Relaxed structures: SrAg6F8

In SrAg6F8, every Ag atom was replaced by Li, Na or Au. Each began in the structure of SrAg6F8, and the atoms and the lattice relaxed within its symmetry.

SrNa6F8 (R-3), relaxed in PBEsol:
{"group": "R-3", "cell": {"a": 9.453, "c": 8.133}, "sites": [["F", "6c", 0, 0, 0.3049], ["F", "18f", 0.055, 0.5832, 0.7901], ["Na", "18f", 0.0129, 0.7782, 0.6689], ["Sr", "3a", 0, 0, 0]]}

SrAu6F8 (R-3), unstable to distortion according to a learned potential, relaxed in PBEsol:
{"group": "R-3", "cell": {"a": 9.538, "c": 8.926}, "sites": [["Au", "18f", 0.0279, 0.2305, 0.4044], ["F", "6c", 0, 0, 0.2891], ["F", "18f", 0.007, 0.2446, 0.8926], ["Sr", "3a", 0, 0, 0]]}

SrNa6F8 (R-3), held on the lattice of SrAg6F8, relaxed in r2SCAN:
{"group": "R-3", "cell": {"a": 9.522, "c": 8.955}, "sites": [["F", "6c", 0, 0, 0.2904], ["F", "18f", 0.051, 0.5837, 0.7866], ["Na", "18f", 0.0139, 0.7784, 0.6662], ["Sr", "3a", 0, 0, 0]]}

SrNa6F8 (R-3), held on the lattice of SrAg6F8, relaxed in PBEsol (doubtful: it relaxed to a cell whose proportions differ from the given one's by over 8%):
{"group": "R-3", "cell": {"a": 9.179, "c": 9.415}, "sites": [["F", "6c", 0, 0, 0.3058], ["F", "18f", 0.0589, 0.5963, 0.786], ["Na", "18f", 0.0187, 0.7791, 0.656], ["Sr", "3a", 0, 0, 0]]}
